Relaxed structures: BaCuMnSe3

In BaCuMnSe3, every Se atom was replaced by S or Te. Each began in the structure of BaCuMnSe3, and the atoms and the lattice relaxed within its symmetry.

BaCuMnTe3 (P21/m), held on the lattice of BaCuMnSe3, spin-polarized, relaxed in PBEsol (VASP):
{"group": "P2_1/m", "cell": {"a": 8.016, "b": 3.99, "c": 8.965, "beta": 109.2}, "sites": [["Ba", "2e", 0.2388, 0.75, 0.2681], ["Cu", "2e", 0.0743, 0.75, 0.5905], ["Mn", "2e", 0.3018, 0.25, 0.8489], ["Te", "2e", 0.1053, 0.75, 0.8815], ["Te", "2e", 0.2627, 0.25, 0.5549], ["Te", "2e", 0.4857, 0.25, 0.1406]]}
